Relaxed structures: InGaPSb

One point defect at a time was put into InGaPSb: Ga vacancy (site 3 of 3); Sb-on-In antisite (site 1 of 3); Sb vacancy (site 1 of 3). The perfect cell has 36 atoms. Its lattice was held, and the atoms relaxed.

InGaPSb (P3m1), relaxed in PBE (VASP):
{"group": "P3m1", "cell": {"a": 4.295, "c": 21.214}, "sites": [["Ga", "1a", 0, 0, 0.4689], ["Ga", "1b", "1/3", "2/3", 0.1828], ["Ga", "1c", "2/3", "1/3", 0.3256], ["In", "1a", 0, 0, 0.0316], ["In", "1b", "1/3", "2/3", 0.6472], ["In", "1c", "2/3", "1/3", 0.8388], ["P", "1a", 0, 0, 0.357], ["P", "1b", "1/3", "2/3", 0.0695], ["P", "1c", "2/3", "1/3", 0.2128], ["Sb", "1a", 0, 0, 0.8963], ["Sb", "1b", "1/3", "2/3", 0.514], ["Sb", "1c", "2/3", "1/3", 0.7056]]}

A neutral Ga vacancy (site 3 of 3) in InGaPSb (P3m1), 36-atom cell, spin-polarized, relaxed in PBE (VASP):
{"group": "P31m", "cell": {"a": 7.439, "c": 21.214}, "sites": [["Ga", "2b", "1/3", "2/3", 0.8195], ["Ga", "3c", 0, 0.3314, 0.5341], ["Ga", "3c", 0, 0.6691, 0.6799], ["In", "1a", 0, 0, 0.3527], ["In", "2b", "1/3", "2/3", 0.3548], ["In", "3c", 0, 0.3165, 0.9611], ["In", "3c", 0, 0.6655, 0.1595], ["P", "1a", 0, 0, 0.9114], ["P", "2b", "1/3", "2/3", 0.9326], ["P", "3c", 0, 0.3303, 0.6458], ["P", "3c", 0, 0.6295, 0.7896], ["Sb", "1a", 0, 0, 0.486], ["Sb", "2b", "1/3", "2/3", 0.4881], ["Sb", "3c", 0, 0.3313, 0.0999], ["Sb", "3c", 0, 0.6648, 0.2942]]}

A neutral Sb-on-In antisite (site 1 of 3) in InGaPSb (P3m1), 36-atom cell, relaxed in PBE (VASP):
{"group": "P31m", "cell": {"a": 7.439, "c": 21.214}, "sites": [["Ga", "1a", 0, 0, 0.5312], ["Ga", "2b", "1/3", "2/3", 0.5311], ["Ga", "3c", 0, 0.3326, 0.6727], ["Ga", "3c", 0, 0.6645, 0.8146], ["In", "2b", "1/3", "2/3", 0.9684], ["In", "3c", 0, 0.3384, 0.1636], ["In", "3c", 0, 0.6675, 0.3543], ["P", "1a", 0, 0, 0.6425], ["P", "2b", "1/3", "2/3", 0.6427], ["P", "3c", 0, 0.3326, 0.7854], ["P", "3c", 0, 0.6543, 0.9277], ["Sb", "1a", 0, 0, 0.1111], ["Sb", "1a", 0, 0, 0.9689], ["Sb", "2b", "1/3", "2/3", 0.1038], ["Sb", "3c", 0, 0.3351, 0.2963], ["Sb", "3c", 0, 0.6669, 0.4868]]}

A neutral Sb vacancy (site 1 of 3) in InGaPSb (P3m1), 36-atom cell, spin-polarized, relaxed in PBE (VASP):
{"group": "P31m", "cell": {"a": 7.439, "c": 21.214}, "sites": [["Ga", "1a", 0, 0, 0.5308], ["Ga", "2b", "1/3", "2/3", 0.5307], ["Ga", "3c", 0, 0.3335, 0.6753], ["Ga", "3c", 0, 0.664, 0.8197], ["In", "1a", 0, 0, 0.9527], ["In", "2b", "1/3", "2/3", 0.98], ["In", "3c", 0, 0.2502, 0.1518], ["In", "3c", 0, 0.6767, 0.3505], ["P", "1a", 0, 0, 0.6434], ["P", "2b", "1/3", "2/3", 0.6434], ["P", "3c", 0, 0.3324, 0.7891], ["P", "3c", 0, 0.66, 0.9344], ["Sb", "2b", "1/3", "2/3", 0.1148], ["Sb", "3c", 0, 0.3391, 0.2881], ["Sb", "3c", 0, 0.6662, 0.4849]]}
